FeRhF5 (C2/c)

The starting structure is that of MnCrF5 (C2/c), with Mn replaced by Fe, and Cr replaced by Rh.

VASP relaxed the atoms and the lattice in PBE+U, with PBE PAW potentials (F, Fe_pv, Rh_pv), a 520 eV cutoff, Gaussian smearing of 0.05 eV, U = 5.3 eV on Fe d and 5×3×2 k-points along the computed cell's own vectors. r2SCAN was run once at that geometry, with no U, from the same starting spins. The spins are collinear and spin–orbit coupling is left out, so no moment has an orbital part. An atom's moment is the part within a sphere round it, so the atoms' moments needn't add up to the cell's. In a test, such moments on V to Ni lay typically 0.2 to 0.4 μB from measured ordered moments. In a test, a search of spin orders like the one below ended with antiparallel spins for three in four known antiferromagnets, and with parallel ones for seven in eight ferromagnets.

Computing times, on virtual CPUs of a shared Intel Xeon server
Method | k-points | Work | Runs | Total CPU time
PBE+U (VASP) | 5×3×2 | 1 cell of 28 atoms, relaxed | 9 | 11 h
r2SCAN (VASP) | 5×3×2 | 1 cell of 28 atoms, fixed geometry | 1 | 2.4 h
A total includes any relaxation, mostly from another method's geometry, and further runs for band edges, spin states, other properties or references, whose cells and meshes can differ.

A machine-learned potential finds that the relaxed structure, once disturbed, distorts and gains about 11 meV per atom or more. The PBE+U formation energy is against the pure elements, each relaxed by the same method but with no U on Fe. It includes the fitted corrections of Wang et al. (2021) that the Materials Project uses: −0.462 eV for each F and −2.256 eV for each Fe. In a test on known compounds, such values lay typically 0.05 eV per atom from measured enthalpies, and over 0.18 in one case of ten. It doesn't show whether the crystal is stable against other compounds.

The crystal is monoclinic (C2/c). Its 28-atom cell in extended XYZ format, in Å:
28
Lattice="-4.3461 3.2661 0.006 3.1944 0 -6.8044 -4.3461 -9.7983 0.006" pbc="T T T"
F -4.499 -3.034 -4.314
F -3.747 -6.3 -5.875
F -5.345 -6.765 -2.472
F -6.096 -3.499 -0.912
F -3.547 -9.133 -1.695
F -1.95 -3.931 -5.097
F -1.382 -7.815 -6.615
F -2.518 -7.815 -3.579
F -4.116 -5.25 -0.177
F -2.979 -5.25 -3.213
F -0.153 0.232 -4.32
F 0.599 -3.034 -5.88
F -0.999 -3.499 -2.478
F -1.75 -0.232 -0.918
F -3.547 -2.601 -1.695
F -1.95 2.601 -5.097
F -1.382 -1.282 -6.615
F -2.518 -1.282 -3.579
F -4.116 1.282 -0.177
F -2.979 1.282 -3.213
Fe -3.547 -6.591 -1.695
Fe -1.95 -6.474 -5.097
Fe -3.547 -0.059 -1.695
Fe -1.95 0.059 -5.097
Rh 0 0 0
Rh 1.597 0 -3.402
Rh -4.346 -3.266 0.006
Rh -2.749 -3.266 -3.396

Spin moments in μB, in the same order of atoms:
PBE+U: −0.02 −0.02 0.02 0.02 0.00 0.00 −0.01 −0.01 0.01 0.01 0.02 0.02 −0.02 −0.02 0.00 0.00 0.01 0.01 −0.01 −0.01 3.78 −3.78 −3.78 3.78 −0.04 0.02 0.04 −0.02
r2SCAN: −0.05 −0.05 0.05 0.05 0.01 −0.01 −0.02 −0.02 0.02 0.02 0.05 0.05 −0.05 −0.05 −0.01 0.01 0.02 0.02 −0.02 −0.02 3.77 −3.77 −3.77 3.77 −0.08 0.02 0.08 −0.02

Net spin moment of the 28-atom cell: PBE+U gives 0.00 μB, r2SCAN gives 0.00 μB
Formation energy: PBE+U gives −2.143 eV/atom
Volume: PBE+U gives 13.79 Å³ per atom

In PBE+U the state given has antiparallel spins that cancel, and a gap at the computed k-points. Its spins started with sizes of 5 μB on Fe. The cell was doubled to hold this order. The crystal was first relaxed from a start with parallel spins, and two other patterns of signs were then tried at that geometry. The lower lay 3 meV per atom of Fe below the first state, so it was relaxed in its turn and is the one given. The first had parallel spins, with a net moment of 16.00 μB for this cell. So small a difference leaves the true order open. The relaxation kept the symmetry of the atoms and their starting spins. Any distortions of under 0.02 Å were then averaged out.